Relaxed structures: CsOsF6

Shear strain was applied to CsOsF6 between [1-100] and [11-20]. The strain is the decrease of the right angle between them, in hundredths of a radian. Only the atoms relaxed in the strained cells.

CsOsF6 (R-3m), spin-polarized, relaxed in HSE06 (our DFT code):
{"group": "R-3m", "cell": {"a": 8.153, "c": 8.257}, "sites": [["Cs", "3a", 0, 0, 0], ["F", "18h", 0.1077, 0.2154, 0.6339], ["Os", "3b", 0, 0, 0.5]]}

CsOsF6 (R-3m), spin-polarized, relaxed in PBEsol (our DFT code):
{"group": "R-3m", "cell": {"a": 8.062, "c": 8.028}, "sites": [["Cs", "3a", 0, 0, 0], ["F", "18h", 0.1094, 0.2189, 0.6387], ["Os", "3b", 0, 0, 0.5]]}

CsOsF6 (R-3m), spin-polarized, relaxed in r2SCAN (our DFT code):
{"group": "R-3m", "cell": {"a": 8.024, "c": 8.017}, "sites": [["Cs", "3a", 0, 0, 0], ["F", "18h", 0.1099, 0.2198, 0.6388], ["Os", "3b", 0, 0, 0.5]]}

CsOsF6 (R-3m), spin-polarized, relaxed in LDA (GPAW):
{"group": "R-3m", "cell": {"a": 7.707, "c": 7.64}, "sites": [["Cs", "3a", 0, 0, 0], ["F", "18h", 0.1082, 0.5541, 0.3103], ["Os", "3b", 0, 0, 0.5]]}

CsOsF6 (R-3m), spin-polarized, relaxed in SOGGA (VASP):
{"group": "R-3m", "cell": {"a": 8.028, "c": 7.97}, "sites": [["Cs", "3a", 0, 0, 0], ["F", "18h", 0.1103, 0.2207, 0.6404], ["Os", "3b", 0, 0, 0.5]]}

CsOsF6 (R-3m), spin-polarized, relaxed in r2SCAN+D3(BJ) (our DFT code):
{"group": "R-3m", "cell": {"a": 7.97, "c": 7.944}, "sites": [["Cs", "3a", 0, 0, 0], ["F", "18h", 0.1106, 0.2211, 0.64], ["Os", "3b", 0, 0, 0.5]]}

CsOsF6 (R-3m), spin-polarized, relaxed in HSE12s (our DFT code):
{"group": "R-3m", "cell": {"a": 8.1, "c": 8.232}, "sites": [["Cs", "3a", 0, 0, 0], ["F", "18h", 0.1078, 0.2155, 0.6334], ["Os", "3b", 0, 0, 0.5]]}

CsOsF6 (R-3m), +1.2% shear strain between [1-100] and [11-20], spin-polarized, relaxed in HSE06 (our DFT code):
{"group": "P-1", "cell": {"a": 5.434, "b": 5.455, "c": 5.476, "alpha": 97.14, "beta": 96.72, "gamma": 96.3}, "sites": [["Cs", "1a", 0, 0, 0], ["F", "2i", 0.2571, 0.5818, 0.2602], ["F", "2i", 0.2595, 0.2589, 0.5804], ["F", "2i", 0.417, 0.7416, 0.7422], ["Os", "1h", 0.5, 0.5, 0.5]]}

CsOsF6 (R-3m), +1.2% shear strain between [1-100] and [11-20], spin-polarized, relaxed in PBEsol (our DFT code):
{"group": "P-1", "cell": {"a": 5.348, "b": 5.369, "c": 5.39, "alpha": 97.74, "beta": 97.32, "gamma": 96.89}, "sites": [["Cs", "1a", 0, 0, 0], ["F", "2i", 0.251, 0.5802, 0.2528], ["F", "2i", 0.2519, 0.2532, 0.5793], ["F", "2i", 0.419, 0.7494, 0.7482], ["Os", "1h", 0.5, 0.5, 0.5]]}

CsOsF6 (R-3m), +1.2% shear strain between [1-100] and [11-20], spin-polarized, relaxed in r2SCAN (our DFT code):
{"group": "P-1", "cell": {"a": 5.327, "b": 5.348, "c": 5.369, "alpha": 97.63, "beta": 97.21, "gamma": 96.78}, "sites": [["Cs", "1a", 0, 0, 0], ["F", "2i", 0.2504, 0.5811, 0.2524], ["F", "2i", 0.2513, 0.2532, 0.5808], ["F", "2i", 0.4188, 0.7504, 0.7487], ["Os", "1h", 0.5, 0.5, 0.5]]}

CsOsF6 (R-3m), +1.2% shear strain between [1-100] and [11-20], spin-polarized, relaxed in r2SCAN+D3(BJ) (our DFT code):
{"group": "P-1", "cell": {"a": 5.288, "b": 5.309, "c": 5.329, "alpha": 97.71, "beta": 97.29, "gamma": 96.87}, "sites": [["Cs", "1a", 0, 0, 0], ["F", "2i", 0.2446, 0.5811, 0.2543], ["F", "2i", 0.2533, 0.2474, 0.581], ["F", "2i", 0.4188, 0.7486, 0.7544], ["Os", "1h", 0.5, 0.5, 0.5]]}

CsOsF6 (R-3m), +1.2% shear strain between [1-100] and [11-20], spin-polarized, relaxed in HSE12s (our DFT code):
{"group": "P-1", "cell": {"a": 5.402, "b": 5.423, "c": 5.444, "alpha": 97.03, "beta": 96.61, "gamma": 96.19}, "sites": [["Cs", "1a", 0, 0, 0], ["F", "2i", 0.2572, 0.5823, 0.2606], ["F", "2i", 0.2598, 0.2593, 0.5812], ["F", "2i", 0.4168, 0.7414, 0.742], ["Os", "1h", 0.5, 0.5, 0.5]]}

CsOsF6 (R-3m), +2.4% shear strain between [1-100] and [11-20], spin-polarized, relaxed in HSE06 (our DFT code):
{"group": "P-1", "cell": {"a": 5.413, "b": 5.455, "c": 5.497, "alpha": 97.56, "beta": 96.72, "gamma": 95.88}, "sites": [["Cs", "1a", 0, 0, 0], ["F", "2i", 0.2571, 0.5822, 0.2604], ["F", "2i", 0.2586, 0.2609, 0.5793], ["F", "2i", 0.4162, 0.7435, 0.7417], ["Os", "1h", 0.5, 0.5, 0.5]]}

CsOsF6 (R-3m), +2.4% shear strain between [1-100] and [11-20], spin-polarized, relaxed in PBEsol (our DFT code):
{"group": "P-1", "cell": {"a": 5.327, "b": 5.369, "c": 5.411, "alpha": 98.16, "beta": 97.32, "gamma": 96.47}, "sites": [["Cs", "1a", 0, 0, 0], ["F", "2i", 0.2498, 0.5804, 0.2541], ["F", "2i", 0.2523, 0.2543, 0.5785], ["F", "2i", 0.4184, 0.7505, 0.7487], ["Os", "1h", 0.5, 0.5, 0.5]]}

CsOsF6 (R-3m), +2.4% shear strain between [1-100] and [11-20], spin-polarized, relaxed in r2SCAN (our DFT code):
{"group": "P-1", "cell": {"a": 5.306, "b": 5.348, "c": 5.39, "alpha": 98.05, "beta": 97.21, "gamma": 96.36}, "sites": [["Cs", "1a", 0, 0, 0], ["F", "2i", 0.2488, 0.5813, 0.2541], ["F", "2i", 0.2519, 0.2542, 0.5805], ["F", "2i", 0.4187, 0.7515, 0.7494], ["Os", "1h", 0.5, 0.5, 0.5]]}

CsOsF6 (R-3m), +2.4% shear strain between [1-100] and [11-20], spin-polarized, relaxed in r2SCAN+D3(BJ) (our DFT code):
{"group": "P-1", "cell": {"a": 5.267, "b": 5.309, "c": 5.35, "alpha": 98.13, "beta": 97.3, "gamma": 96.44}, "sites": [["Cs", "1a", 0, 0, 0], ["F", "2i", 0.2474, 0.5812, 0.2514], ["F", "2i", 0.2492, 0.2533, 0.5811], ["F", "2i", 0.419, 0.7546, 0.7506], ["Os", "1h", 0.5, 0.5, 0.5]]}

CsOsF6 (R-3m), +2.4% shear strain between [1-100] and [11-20], spin-polarized, relaxed in HSE12s (our DFT code):
{"group": "P-1", "cell": {"a": 5.381, "b": 5.423, "c": 5.465, "alpha": 97.44, "beta": 96.61, "gamma": 95.76}, "sites": [["Cs", "1a", 0, 0, 0], ["F", "2i", 0.2572, 0.5826, 0.2608], ["F", "2i", 0.2589, 0.2613, 0.5802], ["F", "2i", 0.4161, 0.7435, 0.7415], ["Os", "1h", 0.5, 0.5, 0.5]]}

CsOsF6 (R-3m), +3.6% shear strain between [1-100] and [11-20], spin-polarized, relaxed in HSE06 (our DFT code):
{"group": "P-1", "cell": {"a": 5.392, "b": 5.455, "c": 5.518, "alpha": 97.98, "beta": 96.73, "gamma": 95.45}, "sites": [["Cs", "1a", 0, 0, 0], ["F", "2i", 0.2565, 0.5825, 0.2612], ["F", "2i", 0.2585, 0.2621, 0.5781], ["F", "2i", 0.4153, 0.7447, 0.7419], ["Os", "1h", 0.5, 0.5, 0.5]]}

CsOsF6 (R-3m), +3.6% shear strain between [1-100] and [11-20], spin-polarized, relaxed in PBEsol (our DFT code):
{"group": "P-1", "cell": {"a": 5.306, "b": 5.369, "c": 5.432, "alpha": 98.58, "beta": 97.32, "gamma": 96.04}, "sites": [["Cs", "1a", 0, 0, 0], ["F", "2i", 0.2485, 0.5806, 0.2555], ["F", "2i", 0.2527, 0.2552, 0.5776], ["F", "2i", 0.4177, 0.7514, 0.7493], ["Os", "1h", 0.5, 0.5, 0.5]]}

CsOsF6 (R-3m), +3.6% shear strain between [1-100] and [11-20], spin-polarized, relaxed in r2SCAN (our DFT code):
{"group": "P-1", "cell": {"a": 5.286, "b": 5.349, "c": 5.411, "alpha": 98.47, "beta": 97.21, "gamma": 95.93}, "sites": [["Cs", "1a", 0, 0, 0], ["F", "2i", 0.2471, 0.5815, 0.2558], ["F", "2i", 0.2525, 0.2553, 0.5801], ["F", "2i", 0.4187, 0.7526, 0.7502], ["Os", "1h", 0.5, 0.5, 0.5]]}

CsOsF6 (R-3m), +3.6% shear strain between [1-100] and [11-20], spin-polarized, relaxed in LDA (GPAW):
{"group": "P-1", "cell": {"a": 5.067, "b": 5.127, "c": 5.187, "alpha": 98.71, "beta": 97.46, "gamma": 96.18}, "sites": [["Cs", "1a", 0, 0, 0], ["F", "2i", 0.2399, 0.5813, 0.2475], ["F", "2i", 0.2442, 0.2502, 0.583], ["F", "2i", 0.4201, 0.7629, 0.7562], ["Os", "1h", 0.5, 0.5, 0.5]]}

CsOsF6 (R-3m), +3.6% shear strain between [1-100] and [11-20], spin-polarized, relaxed in SOGGA (VASP):
{"group": "P-1", "cell": {"a": 5.28, "b": 5.343, "c": 5.405, "alpha": 98.67, "beta": 97.42, "gamma": 96.13}, "sites": [["Cs", "1a", 0, 0, 0], ["F", "2i", 0.2473, 0.5809, 0.2515], ["F", "2i", 0.2486, 0.2543, 0.5782], ["F", "2i", 0.4181, 0.7557, 0.7506], ["Os", "1h", 0.5, 0.5, 0.5]]}

CsOsF6 (R-3m), +3.6% shear strain between [1-100] and [11-20], spin-polarized, relaxed in r2SCAN+D3(BJ) (our DFT code):
{"group": "P-1", "cell": {"a": 5.247, "b": 5.309, "c": 5.371, "alpha": 98.55, "beta": 97.3, "gamma": 96.02}, "sites": [["Cs", "1a", 0, 0, 0], ["F", "2i", 0.2475, 0.5814, 0.2515], ["F", "2i", 0.2481, 0.2563, 0.581], ["F", "2i", 0.4192, 0.7575, 0.7496], ["Os", "1h", 0.5, 0.5, 0.5]]}

CsOsF6 (R-3m), +3.6% shear strain between [1-100] and [11-20], spin-polarized, relaxed in HSE12s (our DFT code):
{"group": "P-1", "cell": {"a": 5.36, "b": 5.423, "c": 5.486, "alpha": 97.86, "beta": 96.61, "gamma": 95.34}, "sites": [["Cs", "1a", 0, 0, 0], ["F", "2i", 0.2565, 0.583, 0.2617], ["F", "2i", 0.2587, 0.2627, 0.5791], ["F", "2i", 0.4154, 0.7448, 0.7416], ["Os", "1h", 0.5, 0.5, 0.5]]}
